Orthorhombic Mo3CoPt2Ni2 from first principles

Mo3CoPt2Ni2 was derived from Fe3CoPt2Ni2 (Pmmm; itself made from Fe3Pt2Ni3 by substitution) by replacing Fe by Mo.

We optimised the atoms and lattice with plane-wave PBEsol in VASP, keeping the symmetry. We then ran r2SCAN (VASP) on the result. For comparison we relaxed it with the machine-learned potential PET-OMat-S.

Computing times, on virtual CPUs of a shared Intel Xeon server
Method | k-points | One run
PBEsol (VASP) | 11×11×6 | not given
r2SCAN (VASP) | 11×11×6 | not given
PET-OMat-S | n/a | under 1 s on 1 CPU
PBEsol+DMFT (w2dynamics) | 10×10×6 | 17 min on 16 CPUs
One run is the wall time to compute the 8-atom cell from scratch, at fixed geometry with those k-points, plus any analysis of its bands, orbitals and charges, which differs between methods. DMFT's k-points and times are for primitive cells, which can have fewer atoms, and one run covers its bands and all the iterations of its loop.

The density of states is a broadened average over interpolated bands, and can be 20% or more from the value at the Fermi level itself. The spins were started parallel, and another order may lie lower.

Property | PBEsol | PET-OMat-S | r2SCAN
Formation energy (eV/atom) | −0.114 | −0.105 | n/a
Spin moment per atom (μB) | 0.04 | n/a | 0.32
Volume per atom (Å³) | 13.26 | 13.70 | n/a
Bulk modulus (GPa) | n/a | 234 | n/a
Density of states at E_F (states/eV per atom) | 1.08 | n/a | 0.82

It has no band gap in PBEsol, and the states at the Fermi level are mainly Mo d and Ni d. The force field EAM has no result, as it relaxes the crystal to another structure. Dynamical mean-field theory (PBEsol+DMFT in w2dynamics; U = 7.3 eV and J = 0.88 eV on Co d; U = 3.2 eV and J = 0.53 eV on Mo d; U = 8.5 eV and J = 0.93 eV on Ni d) describes the paramagnet at 600 K. Such results depend on U and J. The paramagnet is a Fermi liquid. It has a mass enhancement of 1.4 and no large unscreened d moment.

At 0 K, PET-OMat-S finds no imaginary vibration in a supercell of 32 atoms.

The crystal is orthorhombic (Pmmm). Its primitive cell in JSON:
{"lattice_angstrom": [[0.0, 0.0, -3.7479], [-3.8854, 0.0, 0.0], [0.0, 7.2844, 0.0]], "species": ["Mo", "Mo", "Mo", "Co", "Ni", "Ni", "Pt", "Pt"], "fractional": [[0.5, 0.5, 0.2449], [0.5, 0.5, 0.7551], [0.0, 0.5, 0.5], [0.5, 0.0, 0.0], [0.0, 0.5, 0.0], [0.5, 0.0, 0.5], [0.0, 0.0, 0.2414], [0.0, 0.0, 0.7586]]}